Relaxed structures from a DFT study of InGaZnO4 (R3m) with Sc on 25% of the Zn sites (3.1×10²¹ cm⁻³); crystal with Ga and Zn in separate layers, periodic array of neutral dopants, at the undoped r2SCAN lattice

They can include metastable forms, forms that only their symmetry keeps from distorting, and reference structures, such as a clean host or a free molecule. Many lattices were held, and may come from another functional.

A doped cell at another concentration (9 Ga, 9 In, 36 O, 1 Sc and 8 Zn atoms), relaxed in r2SCAN on the undoped crystal's lattice:
63
Lattice="-4.966 8.6013 0 9.932 0 0 4.966 -0.9557 -8.5883" pbc="T T T"
Sc 4.97 4.78 -8.532
O 3.282 3.8 -8.057
O 6.656 3.801 -8.056
O 4.969 0.958 -8.042
O 8.287 0.954 -8.029
O 11.585 0.954 -8.028
O 9.936 3.812 -8.032
O 1.664 6.687 -8.034
O 4.97 6.729 -8.049
O 8.276 6.687 -8.033
O 4.969 4.777 -6.224
Ga 4.97 0.956 -6.065
Ga 8.283 0.954 -6.053
Ga 11.588 0.954 -6.053
O 3.311 1.911 -6.094
O 6.628 1.912 -6.097
O 9.936 1.91 -6.075
Ga 9.935 3.816 -6.057
O 1.662 4.772 -6.086
O 8.276 4.771 -6.086
Ga 1.658 6.689 -6.06
Ga 8.28 6.688 -6.059
O 0.003 7.645 -6.082
O 3.317 7.641 -6.081
O 6.622 7.642 -6.08
Ga 3.294 3.805 -6.03
Ga 6.644 3.805 -6.029
Ga 4.97 6.713 -6.019
O 1.664 0.952 -4.105
O 4.971 0.965 -4.118
O 8.277 0.952 -4.105
O 0.004 3.83 -4.104
O 3.347 3.83 -4.11
O 6.594 3.83 -4.11
O -1.648 6.681 -4.107
O 1.656 6.681 -4.107
O 4.971 6.657 -4.098
In 1.672 4.77 -3.06
In 8.269 4.77 -3.06
In 0.004 7.657 -3.069
In 3.318 1.906 -3.034
In 6.623 1.906 -3.032
In 9.936 1.906 -3.035
In 4.97 4.774 -2.978
In 3.313 7.643 -3.031
In 6.627 7.644 -3.029
O 3.324 -0.01 -1.981
O 6.617 -0.011 -1.98
O 9.936 -0.007 -1.978
O 1.662 2.873 -1.986
O 4.97 2.855 -1.968
O 8.279 2.873 -1.985
O 0.004 5.734 -1.955
O 3.3 5.733 -1.97
O 6.641 5.733 -1.97
Zn 3.286 0.031 -0.022
Zn 6.654 0.03 -0.021
Zn 1.675 2.82 -0.024
Zn 8.264 2.82 -0.024
Zn 4.97 2.859 -0.006
Zn 3.357 5.743 -0.011
Zn 6.583 5.743 -0.012
Zn 4.97 8.599 -0.01

A doped cell (Ga4In4ScZn3O16), relaxed in r2SCAN on the undoped crystal's lattice:
{"group": "R3m", "cell": {"a": 6.621, "c": 25.765}, "sites": [["Ga", "3a", 0, 0, 0.5687], ["Ga", "9b", 0.1684, 0.3368, 0.9], ["In", "3a", 0, 0, 0.7822], ["In", "9b", 0.168, 0.3359, 0.1183], ["O", "3a", 0, 0, 0.0758], ["O", "3a", 0, 0, 0.4936], ["O", "3a", 0, 0, 0.6456], ["O", "3a", 0, 0, 0.9078], ["O", "9b", 0.0011, 0.5006, 0.9036], ["O", "9b", 0.0023, 0.5011, 0.0765], ["O", "9b", 0.0025, 0.5012, 0.4922], ["O", "9b", 0.1693, 0.3386, 0.9792], ["Sc", "3a", 0, 0, 0.9978], ["Zn", "9b", 0.1678, 0.3356, 0.3341]]}
